Relaxed structures: TiSiC2

In TiSiC2, every Ti atom was replaced by Zr, Nb, Hf or Ta. Each began in the structure of TiSiC2, and the atoms and the lattice relaxed within its symmetry.

TaSiC2 (P3m1), held on the lattice of TiSiC2, relaxed in PBEsol (VASP):
{"group": "P3m1", "cell": {"a": 3.241, "c": 5.057}, "sites": [["C", "1a", 0, 0, 0.6465], ["C", "1c", "2/3", "1/3", 0.09], ["Si", "1a", 0, 0, 0.0111], ["Ta", "1c", "2/3", "1/3", 0.5023]]}
